Relaxed structures: Ni

In pure Ni, one Ni atom in 36 was replaced by Al, Cu or Pt. All runs used one cell of 36 atoms, in which the atoms and the lattice relaxed.

Ni (P63/mmc), spin-polarized, relaxed in r2SCAN+rVV10:
{"group": "P6_3/mmc", "cell": {"a": 2.435, "c": 4.057}, "sites": [["Ni", "2c", "1/3", "2/3", 0.25]]}

Al substituting for Ni in Ni (P63/mmc), 1 in 36, spin-polarized, relaxed in r2SCAN:
{"group": "P-6m2", "cell": {"a": 7.35, "c": 8.131}, "sites": [["Al", "1a", 0, 0, 0], ["Ni", "1b", 0, 0, 0.5], ["Ni", "1c", "1/3", "2/3", 0], ["Ni", "1d", "1/3", "2/3", 0.5], ["Ni", "1e", "2/3", "1/3", 0], ["Ni", "1f", "2/3", "1/3", 0.5], ["Ni", "6l", 0.3338, 0.0004, 0], ["Ni", "6m", 0.3336, 0.0003, 0.5], ["Ni", "6n", 0.1115, 0.5557, 0.2499], ["Ni", "6n", 0.1124, 0.2248, 0.2507], ["Ni", "6n", 0.4452, 0.2226, 0.2502]]}

Al substituting for Ni in Ni (P63/mmc), 1 in 36, spin-polarized, relaxed in PBEsol:
{"group": "P-6m2", "cell": {"a": 7.352, "c": 8.047}, "sites": [["Al", "1a", 0, 0, 0], ["Ni", "1b", 0, 0, 0.5], ["Ni", "1c", "1/3", "2/3", 0], ["Ni", "1d", "1/3", "2/3", 0.5], ["Ni", "1e", "2/3", "1/3", 0], ["Ni", "1f", "2/3", "1/3", 0.5], ["Ni", "6l", 0.3343, 0.0004, 0], ["Ni", "6m", 0.334, 0.0005, 0.5], ["Ni", "6n", 0.1112, 0.5556, 0.2501], ["Ni", "6n", 0.1123, 0.2245, 0.2514], ["Ni", "6n", 0.4444, 0.2222, 0.2498]]}

Al substituting for Ni in Ni (P63/mmc), 1 in 36, spin-polarized, relaxed in r2SCAN+rVV10:
{"group": "P-6m2", "cell": {"a": 7.33, "c": 8.092}, "sites": [["Al", "1a", 0, 0, 0], ["Ni", "1b", 0, 0, 0.5], ["Ni", "1c", "1/3", "2/3", 0], ["Ni", "1d", "1/3", "2/3", 0.5], ["Ni", "1e", "2/3", "1/3", 0], ["Ni", "1f", "2/3", "1/3", 0.5], ["Ni", "6l", 0.334, 0.0004, 0], ["Ni", "6m", 0.3337, 0.0003, 0.5], ["Ni", "6n", 0.1115, 0.5557, 0.2499], ["Ni", "6n", 0.1124, 0.2248, 0.2508], ["Ni", "6n", 0.4451, 0.2225, 0.2501]]}

Cu substituting for Ni in Ni (P63/mmc), 1 in 36, spin-polarized, relaxed in r2SCAN:
{"group": "P-6m2", "cell": {"a": 7.336, "c": 8.148}, "sites": [["Cu", "1a", 0, 0, 0], ["Ni", "1b", 0, 0, 0.5], ["Ni", "1c", "1/3", "2/3", 0], ["Ni", "1d", "1/3", "2/3", 0.5], ["Ni", "1e", "2/3", "1/3", 0], ["Ni", "1f", "2/3", "1/3", 0.5], ["Ni", "6l", 0.336, 0.0008, 0], ["Ni", "6m", 0, 0.3336, 0.5], ["Ni", "6n", 0.1113, 0.2227, 0.2511], ["Ni", "6n", 0.1117, 0.5559, 0.25], ["Ni", "6n", 0.4441, 0.2221, 0.2498]]}

Cu substituting for Ni in Ni (P63/mmc), 1 in 36, spin-polarized, relaxed in PBEsol:
{"group": "P-6m2", "cell": {"a": 7.346, "c": 8.042}, "sites": [["Cu", "1a", 0, 0, 0], ["Ni", "1b", 0, 0, 0.5], ["Ni", "1c", "1/3", "2/3", 0], ["Ni", "1d", "1/3", "2/3", 0.5], ["Ni", "1e", "2/3", "1/3", 0], ["Ni", "1f", "2/3", "1/3", 0.5], ["Ni", "6l", 0.3344, 0.0001, 0], ["Ni", "6m", 0.3336, 0.0003, 0.5], ["Ni", "6n", 0.1112, 0.5556, 0.2501], ["Ni", "6n", 0.1117, 0.2234, 0.2513], ["Ni", "6n", 0.4443, 0.2221, 0.2498]]}

Cu substituting for Ni in Ni (P63/mmc), 1 in 36, spin-polarized, relaxed in r2SCAN+rVV10:
{"group": "P-6m2", "cell": {"a": 7.316, "c": 8.102}, "sites": [["Cu", "1a", 0, 0, 0], ["Ni", "1b", 0, 0, 0.5], ["Ni", "1c", "1/3", "2/3", 0], ["Ni", "1d", "1/3", "2/3", 0.5], ["Ni", "1e", "2/3", "1/3", 0], ["Ni", "1f", "2/3", "1/3", 0.5], ["Ni", "6l", 0.3354, 0.0006, 0], ["Ni", "6m", 0.3335, 0, 0.5], ["Ni", "6n", 0.1115, 0.223, 0.251], ["Ni", "6n", 0.1116, 0.5558, 0.2499], ["Ni", "6n", 0.4443, 0.2221, 0.2498]]}

Pt substituting for Ni in Ni (P63/mmc), 1 in 36, spin-polarized, relaxed in r2SCAN:
{"group": "P-6m2", "cell": {"a": 7.366, "c": 8.193}, "sites": [["Ni", "1b", 0, 0, 0.5], ["Ni", "1c", "1/3", "2/3", 0], ["Ni", "1d", "1/3", "2/3", 0.5], ["Ni", "1e", "2/3", "1/3", 0], ["Ni", "1f", "2/3", "1/3", 0.5], ["Ni", "6l", 0.0008, 0.34, 0], ["Ni", "6m", 0.3341, 0.0006, 0.5], ["Ni", "6n", 0.1106, 0.5553, 0.2506], ["Ni", "6n", 0.113, 0.226, 0.2551], ["Ni", "6n", 0.445, 0.2225, 0.2504], ["Pt", "1a", 0, 0, 0]]}

Pt substituting for Ni in Ni (P63/mmc), 1 in 36, spin-polarized, relaxed in PBEsol:
{"group": "P-6m2", "cell": {"a": 7.378, "c": 8.075}, "sites": [["Ni", "1b", 0, 0, 0.5], ["Ni", "1c", "1/3", "2/3", 0], ["Ni", "1d", "1/3", "2/3", 0.5], ["Ni", "1e", "2/3", "1/3", 0], ["Ni", "1f", "2/3", "1/3", 0.5], ["Ni", "6l", 0.0004, 0.3389, 0], ["Ni", "6m", 0.3346, 0.0008, 0.5], ["Ni", "6n", 0.1115, 0.5557, 0.2509], ["Ni", "6n", 0.1131, 0.2261, 0.2548], ["Ni", "6n", 0.4451, 0.2226, 0.2503], ["Pt", "1a", 0, 0, 0]]}

Pt substituting for Ni in Ni (P63/mmc), 1 in 36, spin-polarized, relaxed in r2SCAN+rVV10:
{"group": "P-6m2", "cell": {"a": 7.345, "c": 8.15}, "sites": [["Ni", "1b", 0, 0, 0.5], ["Ni", "1c", "1/3", "2/3", 0], ["Ni", "1d", "1/3", "2/3", 0.5], ["Ni", "1e", "2/3", "1/3", 0], ["Ni", "1f", "2/3", "1/3", 0.5], ["Ni", "6l", 0.0008, 0.34, 0], ["Ni", "6m", 0.3342, 0.0006, 0.5], ["Ni", "6n", 0.1107, 0.5553, 0.2506], ["Ni", "6n", 0.113, 0.226, 0.2551], ["Ni", "6n", 0.445, 0.2225, 0.2504], ["Pt", "1a", 0, 0, 0]]}
